Monoclinic LuSc3C2Cl4 from first principles

This crystal was derived from Lu2CCl2 (R-3m) by replacing 75% of the Lu by Sc in an ordered pattern.

We optimised the atoms and lattice with plane-wave r2SCAN+D3(BJ) in our DFT code, keeping the symmetry. For comparison we relaxed it with the hybrid HSE06+D3(BJ) (our DFT code) and rVV10 (our DFT code).

Computing times, on virtual CPUs of a shared AMD EPYC server
Method | k-points | One run
r2SCAN+D3(BJ) (our DFT code) | 7×4×3 | 74 s on 1 CPU
rVV10 (our DFT code) | 7×4×3 | 46 s on 1 CPU
LAK (VASP) | 7×4×3 | not given
MS-PBEl (VASP) | 7×4×3 | not given
HSE06+D3(BJ) (our DFT code) | 5×3×2 | 99 s on 1 CPU
One run is the wall time to compute the 10-atom cell from scratch, at fixed geometry with those k-points, plus any analysis of its bands, orbitals and charges, which differs between methods. Semilocal runs correct the energies, forces and stresses of HSE06+D3(BJ) (our DFT code) for a coarse k-mesh, and a single run's time leaves them out.

The formation energy's elemental references include diamond-cubic C. HSE06+D3(BJ) (our DFT code): In tests on layered crystals, this functional made a layer's own lattice about 1% too small, and put the layers about 3% too close. The HSE06+D3(BJ) k-mesh is coarse, which can put its gap about 0.05 eV off.

data_LuSc3C2Cl4
_symmetry_space_group_name_H-M 'Pm'
_symmetry_Int_Tables_number 6
_cell_length_a 5.999
_cell_length_b 3.465
_cell_length_c 9.105
_cell_angle_alpha 90
_cell_angle_beta 102.68
_cell_angle_gamma 90
loop_
_atom_site_label
_atom_site_fract_x
_atom_site_fract_y
_atom_site_fract_z
C1 0.9954 0 0.9971
C2 0.5033 0.5 0.9972
Cl1 0.7857 0 0.3276
Cl2 0.2684 0.5 0.3339
Cl3 0.2242 0 0.6749
Cl4 0.7253 0.5 0.6731
Sc1 0.119 0.5 0.8597
Sc2 0.6202 0 0.8586
Sc3 0.8763 0.5 0.1338
Lu1 0.3821 0 0.144

Band gap (eV): r2SCAN+D3(BJ) gives 1.09, HSE06+D3(BJ) gives 1.60, rVV10 gives 0.83
Formation energy (eV/atom): r2SCAN+D3(BJ) gives −1.896, HSE06+D3(BJ) gives −1.834, rVV10 gives −1.713
Volume per atom (Å³): r2SCAN+D3(BJ) gives 18.46, HSE06+D3(BJ) gives 17.93, rVV10 gives 18.79
Bulk modulus (GPa): HSE06+D3(BJ) gives 54, rVV10 gives 49

In r2SCAN+D3(BJ) the gap is indirect; the valence edge is mainly C p and Sc d; the conduction edge is mainly Sc d.

At 0 K, r2SCAN+D3(BJ) finds no imaginary vibration at the zone centre. Its r2SCAN+D3(BJ) energy of mixing from Lu2CCl2 and Sc2CCl2 in the R-3m structure is +6 meV/atom.